Relaxed structures: SrCuNiF6

One point defect at a time was put into SrCuNiF6: F vacancy (site 3 of 3); F interstitial; Cu interstitial. The perfect cell has 27 atoms. Its lattice was held, and the atoms relaxed.

SrCuNiF6 (C2), spin-polarized, relaxed in r2SCAN:
{"group": "C2", "cell": {"a": 5.402, "b": 8.859, "c": 5.251, "beta": 92.22}, "sites": [["Cu", "2b", 0, 0.3274, 0.5], ["F", "4c", 0.1345, 0.4887, 0.7101], ["F", "4c", 0.1656, 0.8075, 0.7349], ["F", "4c", 0.1822, 0.1749, 0.6927], ["Ni", "2b", 0, 0.6639, 0.5], ["Sr", "2a", 0, 0.0008, 0]]}

SrCuNiF6 (C2), spin-polarized, relaxed in PBEsol:
{"group": "C2", "cell": {"a": 5.405, "b": 8.852, "c": 5.213, "beta": 92.18}, "sites": [["Cu", "2b", 0, 0.3274, 0.5], ["F", "4c", 0.1355, 0.4903, 0.7119], ["F", "4c", 0.161, 0.8073, 0.7363], ["F", "4c", 0.1857, 0.1737, 0.691], ["Ni", "2b", 0, 0.6638, 0.5], ["Sr", "2a", 0, 0.0006, 0]]}

SrCuNiF6 (C2), spin-polarized, relaxed in r2SCAN+rVV10:
{"group": "C2", "cell": {"a": 5.378, "b": 8.821, "c": 5.219, "beta": 92.25}, "sites": [["Cu", "2b", 0, 0.3274, 0.5], ["F", "4c", 0.134, 0.4888, 0.712], ["F", "4c", 0.1672, 0.8071, 0.7368], ["F", "4c", 0.1828, 0.1747, 0.6937], ["Ni", "2b", 0, 0.664, 0.5], ["Sr", "2a", 0, 0.0016, 0]]}

A neutral F vacancy (site 3 of 3) in SrCuNiF6 (C2), 27-atom cell, spin-polarized, relaxed in r2SCAN:
26
Lattice="-5.1819 0 -5.2629 -2.9206 4.4296 5.2375 2.9206 4.4296 -5.2375" pbc="T T T"
F -4.157 1.497 -6.917
F -1.597 2.798 -6.67
F 1.013 4.392 -6.72
F -3.995 7.064 -6.633
Sr -5.137 8.791 -5.293
Sr -2.692 4.242 -5.124
F -5.848 4.447 -3.921
F -0.943 1.639 -3.792
F -0.674 4.424 -3.766
F -3.642 2.621 -3.684
F 1.934 5.824 -3.59
F -3.51 5.966 -3.643
Ni -2.521 1.398 -2.66
Cu 0.092 2.921 -2.694
Ni -5.293 5.878 -2.665
Cu -5.328 2.871 -2.594
Ni 0.161 5.872 -2.642
Cu -2.553 7.319 -2.612
F -1.523 6.046 -1.561
F 0.753 4.33 -1.507
F -4.602 4.356 -1.504
F -1.887 2.728 -1.438
Sr -2.632 4.522 -0.021
F -0.976 7.157 1.363
F -3.516 2.854 1.465
F -6.224 4.358 1.543

A neutral F vacancy (site 3 of 3) in SrCuNiF6 (C2), 27-atom cell, spin-polarized, relaxed in PBEsol:
26
Lattice="-5.1881 0 -5.2283 -2.9196 4.4259 5.1988 2.9196 4.4259 -5.1988" pbc="T T T"
F -4.136 1.523 -6.841
F 1.017 4.38 -6.675
F -1.588 2.749 -6.577
F -4.013 7.095 -6.629
Sr -5.146 8.791 -5.268
Sr -2.669 4.212 -5.077
F -5.914 4.475 -3.885
F -0.927 1.635 -3.736
F -3.669 2.624 -3.654
F -0.664 4.411 -3.741
F 1.923 5.828 -3.586
F -3.525 5.938 -3.618
Cu 0.107 2.925 -2.657
Ni -2.535 1.396 -2.64
Cu -5.344 2.874 -2.605
Ni -5.294 5.875 -2.639
Ni 0.158 5.866 -2.633
Cu -2.556 7.307 -2.606
F -1.52 6.024 -1.563
F -4.622 4.342 -1.506
F 0.788 4.352 -1.485
F -1.907 2.727 -1.422
Sr -2.663 4.509 -0.034
F -3.523 2.816 1.409
F -0.925 7.185 1.382
F -6.233 4.359 1.518

A neutral F vacancy (site 3 of 3) in SrCuNiF6 (C2), 27-atom cell, spin-polarized, relaxed in r2SCAN+rVV10:
26
Lattice="-5.1583 0 -5.2299 -2.9091 4.4107 5.2065 2.9091 4.4107 -5.2065" pbc="T T T"
F 0.931 4.471 -6.664
F -1.625 2.794 -6.589
F -3.796 6.826 -6.481
Sr -2.689 4.398 -5.172
F -5.79 4.403 -3.885
F -0.955 1.616 -3.787
F -3.602 2.671 -3.814
F -0.704 4.449 -3.752
F 1.963 5.726 -3.592
F -3.475 5.951 -3.519
Ni -2.585 1.447 -2.71
Cu 0.028 2.874 -2.693
Cu -5.229 2.81 -2.62
Ni -5.289 5.829 -2.598
Ni 0.206 5.831 -2.617
Cu -2.55 7.341 -2.542
F -7.103 5.812 -1.699
F -1.933 2.798 -1.519
F 0.676 4.231 -1.509
F -4.581 4.3 -1.468
F -1.422 6.151 -1.463
Sr 0.031 8.619 -0.091
Sr -2.586 4.539 -0.027
F -1.017 7.08 1.377
F -6.244 4.34 1.516
F -3.408 2.921 1.555

A neutral F interstitial in SrCuNiF6 (C2), 27-atom cell, spin-polarized, relaxed in r2SCAN (doubtful: the result may have an error that comes from the set-up or the analysis):
28
Lattice="-5.1819 0 -5.2629 -2.9206 4.4296 5.2375 2.9206 4.4296 -5.2375" pbc="T T T"
F 0.755 4.455 -6.763
F -1.776 2.903 -6.71
F -4.033 6.624 -6.177
Sr -2.612 4.718 -5.317
F -1.064 6.509 -4.188
F -0.647 4.02 -4.054
F -3.476 2.78 -4.04
F -5.851 4.452 -3.91
F -3.632 5.952 -3.422
Ni -2.671 1.453 -2.859
Cu -0.003 2.833 -2.835
Cu -5.281 2.999 -2.812
Ni -5.424 5.927 -2.583
Ni 0.083 6.138 -2.553
Cu -2.749 7.362 -2.511
F 0.593 4.368 -1.864
F -4.367 1.661 -1.824
F -1.678 2.792 -1.752
F 0.875 1.623 -1.628
F -4.755 4.355 -1.505
F -1.644 6.14 -1.482
Sr -0.08 8.66 -0.207
Sr -2.804 4.037 0.108
F -6.318 4.27 1.428
F -3.832 5.826 1.41
F -1.183 1.72 1.459
F -1.186 7.17 1.452
F -2.823 3.633 2.6

A neutral F interstitial in SrCuNiF6 (C2), 27-atom cell, spin-polarized, relaxed in PBEsol (doubtful: the result may have an error that comes from the set-up or the analysis):
28
Lattice="-5.1881 0 -5.2283 -2.9196 4.4259 5.1988 2.9196 4.4259 -5.1988" pbc="T T T"
F 0.757 4.459 -6.707
F -1.768 2.86 -6.649
F -4.027 6.631 -6.139
Sr -2.616 4.683 -5.283
F -1.066 6.518 -4.165
F -3.479 2.754 -4.005
F -0.665 4.033 -4.049
F -5.87 4.461 -3.888
F -3.625 5.93 -3.408
Ni -2.691 1.462 -2.807
Cu -0.004 2.841 -2.826
Cu -5.318 2.994 -2.778
Ni -5.407 5.931 -2.591
Ni 0.084 6.137 -2.534
Cu -2.724 7.358 -2.516
F -4.391 1.621 -1.821
F 0.597 4.382 -1.841
F -1.791 2.765 -1.677
F 0.918 1.609 -1.643
F -4.754 4.356 -1.506
F -1.634 6.142 -1.484
Sr -0.061 8.669 -0.22
Sr -2.825 4.052 0.124
F -6.317 4.282 1.423
F -3.891 5.815 1.422
F -1.06 7.169 1.403
F -1.195 1.73 1.452
F -2.835 3.632 2.579

A neutral F interstitial in SrCuNiF6 (C2), 27-atom cell, spin-polarized, relaxed in r2SCAN+rVV10 (doubtful: the result may have an error that comes from the set-up or the analysis):
28
Lattice="-5.1583 0 -5.2299 -2.9091 4.4107 5.2065 2.9091 4.4107 -5.2065" pbc="T T T"
F -1.744 2.881 -6.658
F 0.751 4.439 -6.715
F -4.002 6.608 -6.134
Sr -2.606 4.694 -5.286
F -1.091 6.5 -4.155
F -3.477 2.748 -4.038
F -0.629 4.03 -4.033
F -5.819 4.435 -3.899
F -3.606 5.897 -3.384
Ni -2.659 1.442 -2.85
Cu 0.002 2.829 -2.823
Cu -5.269 2.981 -2.796
Ni -5.398 5.898 -2.561
Ni 0.081 6.115 -2.532
Cu -2.725 7.32 -2.493
F -4.354 1.638 -1.819
F 0.601 4.348 -1.836
F -1.682 2.79 -1.749
F 0.873 1.623 -1.614
F -4.752 4.326 -1.48
F -1.634 6.106 -1.444
Sr -0.077 8.64 -0.198
Sr -2.792 4.024 0.098
F -1.19 1.71 1.429
F -6.28 4.235 1.414
F -3.818 5.815 1.383
F -1.165 7.147 1.441
F -2.811 3.63 2.583

A neutral Cu interstitial in SrCuNiF6 (C2), 27-atom cell, spin-polarized, relaxed in r2SCAN (doubtful: the result may have an error that comes from the set-up or the analysis):
28
Lattice="-5.1819 0 -5.2629 -2.9206 4.4296 5.2375 2.9206 4.4296 -5.2375" pbc="T T T"
F -1.442 2.938 -6.84
Sr -2.36 4.602 -5.343
Sr 2.335 4.583 -5.129
F -0.264 4.455 -4.113
F -3.146 2.86 -3.925
F -1.098 7.035 -3.892
F -3.654 5.935 -3.756
F -5.759 4.404 -3.72
Ni -2.451 1.325 -2.928
Cu -4.92 2.883 -2.885
Cu 0.153 2.772 -2.67
Cu -2.712 7.201 -2.708
Ni -0.006 5.82 -2.648
Ni -5.272 5.895 -2.544
F -4.105 1.534 -1.779
F -1.919 8.651 -1.798
F -1.663 5.53 -1.669
F 0.902 4.332 -1.647
F -1.45 2.436 -1.515
F -6.922 5.674 -1.422
F -4.378 4.615 -1.219
F 0.562 7.101 -1.138
Cu -5.955 3.63 -0.855
Sr -2.421 4.074 0.082
F -6.388 4.479 1.107
F -1.395 1.95 1.449
F -3.594 5.786 1.427
F -1.073 7.116 1.52

A neutral Cu interstitial in SrCuNiF6 (C2), 27-atom cell, spin-polarized, relaxed in PBEsol (doubtful: the result may have an error that comes from the set-up or the analysis):
28
Lattice="-5.1881 0 -5.2283 -2.9196 4.4259 5.1988 2.9196 4.4259 -5.1988" pbc="T T T"
F -4.275 4.328 -6.795
Sr -2.333 4.522 -5.307
Sr 2.377 4.651 -5.146
F -0.341 4.323 -3.913
F -1.06 6.976 -3.852
F -3.148 2.863 -3.841
F -3.612 5.886 -3.79
F -5.76 4.375 -3.744
Cu -4.941 2.87 -2.893
Ni -2.467 1.319 -2.844
Cu -2.699 7.165 -2.717
Cu 0.179 2.814 -2.65
Ni -0.005 5.802 -2.562
Ni -5.257 5.914 -2.641
F -4.194 1.493 -1.792
F -1.964 8.613 -1.759
F -1.648 5.529 -1.586
F -6.966 5.831 -1.559
F -4.373 7.351 -1.648
F -1.59 2.319 -1.32
F -4.391 4.664 -1.237
F 0.584 7.18 -1.169
Cu -5.946 3.686 -0.891
Sr -2.468 4.089 0.101
F -6.352 4.547 1.015
F -0.926 7.134 1.349
F -1.39 1.876 1.514
F -3.616 5.808 1.482

A neutral Cu interstitial in SrCuNiF6 (C2), 27-atom cell, spin-polarized, relaxed in r2SCAN+rVV10 (doubtful: the result may have an error that comes from the set-up or the analysis):
28
Lattice="-5.1583 0 -5.2299 -2.9091 4.4107 5.2065 2.9091 4.4107 -5.2065" pbc="T T T"
F -1.428 2.933 -6.775
Sr -2.342 4.609 -5.302
Sr 2.319 4.578 -5.092
F -0.233 4.432 -4.112
F -3.123 2.855 -3.906
F -1.117 6.977 -3.907
F -5.742 4.394 -3.687
F -3.66 5.913 -3.737
Ni -2.428 1.317 -2.918
Cu -4.886 2.879 -2.862
Cu 0.158 2.762 -2.654
Cu -2.706 7.166 -2.692
Ni -0.01 5.792 -2.638
Ni -5.254 5.876 -2.508
F -4.066 1.532 -1.761
F -1.879 8.603 -1.806
F -1.673 5.475 -1.689
F 0.903 4.318 -1.63
F -1.432 2.415 -1.497
F -6.899 5.656 -1.391
F -4.369 4.594 -1.195
F 0.535 7.064 -1.127
Cu -5.942 3.598 -0.838
Sr -2.411 4.043 0.082
F -6.366 4.456 1.106
F -1.394 1.964 1.445
F -3.568 5.765 1.403
F -1.062 7.093 1.515
